Monoclinic Ge3S2Se2Te2 from first principles

This crystal was built from Hf3S2Se2Te2 (C2/m; itself made from HfS2 by substitution) by replacing Hf by Ge.

The geometry is from rev-vdW-DF2 (VASP, 500 eV cutoff) under symmetry constraints.

Computing times, on virtual CPUs of a shared server
Method | k-points | One run
rev-vdW-DF2 (VASP) | 9×9×4 | 2.1 min on 12 CPUs
r2SCAN+rVV10 (VASP) | 9×9×4 | 7 min on 8 CPUs
One run is the wall time to compute the 9-atom cell from scratch, at fixed geometry with those k-points, plus any analysis of its bands, orbitals and charges, which differs between methods.

A machine-learned potential finds that this structure, once disturbed, distorts and gains at least 44 meV per atom. The density of states is a broadened average over interpolated bands, and can be 20% or more from the value at the Fermi level itself. The formation energy's elemental references include the S8 molecule.

{"space_group": "C2/m (No. 12)", "abc_angstrom": [14.01, 3.371, 9.593], "angles": [90, 108.02, 90], "sites": [["S", "4i", 0.3598, 0, 0.4773], ["Se", "4i", 0.0329, 0, 0.8106], ["Te", "4i", 0.7101, 0, 0.142], ["Ge", "4i", 0.1509, 0, 0.3605], ["Ge", "2b", 0, 0.5, 0]]}

Property | rev-vdW-DF2
Formation energy (eV/atom) | −0.110
Volume per atom (Å³) | 23.93
Density of states at E_F (states/eV per atom) | 0.45

It has no band gap in rev-vdW-DF2. Local-orbital LDA in the program SIESTA has no result, as it relaxes the crystal to another structure.